Relaxed structures: LaHf2Ir2

One point defect at a time was put into LaHf2Ir2: Hf-on-La antisite; Ir vacancy; La interstitial. The perfect cell has 25 atoms. Its lattice was held, and the atoms relaxed.

LaHf2Ir2 (I4/mmm), relaxed in PBEsol:
{"group": "I4/mmm", "cell": {"a": 4.472, "c": 10.943}, "sites": [["Hf", "4d", 0, 0.5, 0.25], ["Ir", "4e", 0, 0, 0.3807], ["La", "2a", 0, 0, 0]]}

A neutral Hf-on-La antisite in LaHf2Ir2 (I4/mmm), 25-atom cell, relaxed in r2SCAN:
25
Lattice="-2.2534 6.7601 -5.5181 -6.7601 -2.2534 -5.5181 -2.2534 6.7601 5.5181" pbc="T T T"
Hf -6.78 4.487 -8.359
Hf -8.995 6.734 -8.241
Ir -8.986 4.44 -6.832
La -6.783 2.257 -5.521
La -6.697 6.738 -5.521
Ir -4.562 -0.017 -4.22
Ir -8.986 4.44 -4.209
Ir -4.538 4.524 -4.213
Ir -8.971 8.981 -4.23
Ir -4.436 8.964 -4.165
Hf -2.249 4.52 -2.862
Hf -4.51 2.242 -2.779
Hf -8.995 6.734 -2.8
Hf -4.494 6.741 -2.751
Hf -6.78 4.487 -2.682
Hf -6.763 9.002 -2.744
Ir -2.183 2.204 -1.358
Ir -6.718 2.221 -1.293
Ir -6.816 6.743 -1.304
Ir -6.791 11.284 -1.311
Hf -0.333 0.552 -0.003
La -4.419 4.435 -0.003
La -4.534 8.967 -0.003
Hf -4.494 6.741 2.745
Hf -2.249 4.52 2.857

A neutral Hf-on-La antisite in LaHf2Ir2 (I4/mmm), 25-atom cell, relaxed in PBEsol:
25
Lattice="-2.236 6.708 -5.4714 -6.708 -2.236 -5.4714 -2.236 6.708 5.4714" pbc="T T T"
Hf -6.725 4.454 -8.281
Hf -8.927 6.683 -8.185
Ir -8.916 4.417 -6.775
La -6.72 2.235 -5.474
La -6.662 6.674 -5.474
Ir -4.513 -0.01 -4.184
Ir -8.916 4.417 -4.173
Ir -4.498 4.491 -4.177
Ir -8.912 8.915 -4.192
Ir -4.409 8.898 -4.15
Hf -2.233 4.484 -2.822
Hf -8.927 6.683 -2.763
Hf -4.472 2.227 -2.748
Hf -6.725 4.454 -2.667
Hf -4.46 6.695 -2.729
Hf -6.708 8.935 -2.729
Ir -6.676 2.207 -1.285
Ir -2.173 2.19 -1.327
Ir -6.749 6.698 -1.292
Ir -6.734 11.199 -1.3
Hf -0.315 0.449 -0.003
La -4.415 4.425 -0.003
La -4.489 8.918 -0.003
Hf -4.46 6.695 2.724
Hf -2.233 4.484 2.817

A neutral Ir vacancy in LaHf2Ir2 (I4/mmm), 25-atom cell, relaxed in r2SCAN:
{"group": "I4", "cell": {"a": 10.077, "c": 11.036}, "sites": [["Hf", "4b", 0, 0.5, 0.3492], ["Hf", "8c", 0.0998, 0.2009, 0.3506], ["Hf", "8c", 0.1006, 0.1998, 0.8521], ["Ir", "2a", 0, 0, 0.9818], ["Ir", "8c", 0.0994, 0.7026, 0.4784], ["Ir", "8c", 0.1013, 0.7003, 0.7208], ["La", "2a", 0, 0, 0.6014], ["La", "8c", 0.1025, 0.6962, 0.0977]]}

A neutral Ir vacancy in LaHf2Ir2 (I4/mmm), 25-atom cell, relaxed in PBEsol:
{"group": "I4", "cell": {"a": 10.0, "c": 10.943}, "sites": [["Hf", "4b", 0, 0.5, 0.3494], ["Hf", "8c", 0.0994, 0.1991, 0.3465], ["Hf", "8c", 0.1002, 0.1989, 0.8549], ["Ir", "2a", 0, 0, 0.9886], ["Ir", "8c", 0.0982, 0.7038, 0.4781], ["Ir", "8c", 0.1003, 0.7017, 0.721], ["La", "2a", 0, 0, 0.6], ["La", "8c", 0.1056, 0.6927, 0.0978]]}

A neutral La interstitial in LaHf2Ir2 (I4/mmm), 25-atom cell, relaxed in r2SCAN:
{"group": "C2/m", "cell": {"a": 14.252, "b": 11.036, "c": 10.077, "beta": 135.0}, "sites": [["Hf", "4g", 0, 0.2266, 0], ["Hf", "8j", 0.0972, 0.2452, 0.3986], ["Hf", "8j", 0.203, 0.2439, 0.8018], ["Ir", "4h", 0, 0.3727, 0.5], ["Ir", "8j", 0.1032, 0.1169, 0.9027], ["Ir", "8j", 0.2029, 0.372, 0.3081], ["La", "2b", 0, 0.5, 0], ["La", "2c", 0, 0, 0.5], ["La", "4i", 0.1182, 0.5, 0.8582], ["La", "4i", 0.2146, 0, 0.3298]]}

A neutral La interstitial in LaHf2Ir2 (I4/mmm), 25-atom cell, relaxed in PBEsol:
{"group": "C2/m", "cell": {"a": 14.142, "b": 10.943, "c": 10.0, "beta": 135.0}, "sites": [["Hf", "4g", 0, 0.2277, 0], ["Hf", "8j", 0.0968, 0.2465, 0.3979], ["Hf", "8j", 0.2025, 0.2448, 0.801], ["Ir", "4h", 0, 0.3752, 0.5], ["Ir", "8j", 0.1032, 0.1173, 0.9021], ["Ir", "8j", 0.2047, 0.3733, 0.3101], ["La", "2b", 0, 0.5, 0], ["La", "2c", 0, 0, 0.5], ["La", "4i", 0.1207, 0.5, 0.8646], ["La", "4i", 0.2125, 0, 0.3271]]}
